Relaxed structures: In2Ga2S5Se

In In2Ga2S5Se, every In atom was replaced by Al or Sb. Each began in the structure of In2Ga2S5Se, and the atoms and the lattice relaxed within its symmetry.

In2Ga2S5Se (C2), relaxed in MS-B86bl (VASP):
{"group": "C2", "cell": {"a": 11.278, "b": 6.457, "c": 6.959, "beta": 123.5}, "sites": [["Ga", "4c", 0.0999, 0.2461, 0.8133], ["In", "4c", 0.1097, 0.7569, 0.3068], ["S", "2a", 0, 0.4312, 0], ["S", "4c", 0.1415, 0.1061, 0.5008], ["S", "4c", 0.1582, 0.9062, 0.9962], ["Se", "2b", 0, 0.5384, 0.5]]}

In2Ga2S5Se (C2), relaxed in LDA (CP2K):
{"group": "C2", "cell": {"a": 11.098, "b": 6.372, "c": 6.838, "beta": 123.66}, "sites": [["Ga", "4c", 0.1024, 0.2468, 0.8196], ["In", "4c", 0.1116, 0.7569, 0.3125], ["S", "2a", 0, 0.4322, 0], ["S", "4c", 0.14, 0.1069, 0.5014], ["S", "4c", 0.1575, 0.9047, 0.9962], ["Se", "2b", 0, 0.5372, 0.5]]}

Al2Ga2S5Se (C2), relaxed in MS-B86bl (VASP):
{"group": "C2", "cell": {"a": 10.802, "b": 6.142, "c": 6.719, "beta": 123.75}, "sites": [["Al", "4c", 0.1071, 0.7554, 0.2951], ["Ga", "4c", 0.0983, 0.2494, 0.8051], ["S", "2a", 0, 0.4514, 0], ["S", "4c", 0.1479, 0.897, 0.9955], ["S", "4c", 0.1541, 0.0923, 0.4996], ["Se", "2b", 0, 0.5602, 0.5]]}

Sb2Ga2S5Se (C2), relaxed in HSE06 (our DFT code):
{"group": "C2", "cell": {"a": 11.157, "b": 6.624, "c": 8.849, "beta": 125.32}, "sites": [["Ga", "4c", 0.1911, 0.7924, 0.0805], ["S", "2a", 0, 0.5969, 0], ["S", "4c", 0.1556, 0.1273, 0.9781], ["S", "4c", 0.1904, 0.3656, 0.612], ["Sb", "4c", 0.2441, 0.2187, 0.32], ["Se", "2b", 0, 0.8948, 0.5]]}

Sb2Ga2S5Se (C2), relaxed in r2SCAN (our DFT code):
{"group": "C2", "cell": {"a": 11.08, "b": 6.567, "c": 8.762, "beta": 125.0}, "sites": [["Ga", "4c", 0.1917, 0.7901, 0.0806], ["S", "2a", 0, 0.5926, 0], ["S", "4c", 0.1507, 0.1237, 0.9709], ["S", "4c", 0.1904, 0.3655, 0.6092], ["Sb", "4c", 0.2415, 0.2245, 0.3215], ["Se", "2b", 0, 0.8998, 0.5]]}

Sb2Ga2S5Se (C2), relaxed in LDA (CP2K):
{"group": "C2", "cell": {"a": 10.766, "b": 6.375, "c": 8.576, "beta": 126.31}, "sites": [["Ga", "4c", 0.1948, 0.7838, 0.0807], ["S", "2a", 0, 0.5724, 0], ["S", "4c", 0.1363, 0.119, 0.9577], ["S", "4c", 0.1831, 0.3632, 0.5992], ["Sb", "4c", 0.2305, 0.2359, 0.3233], ["Se", "2b", 0, 0.924, 0.5]]}
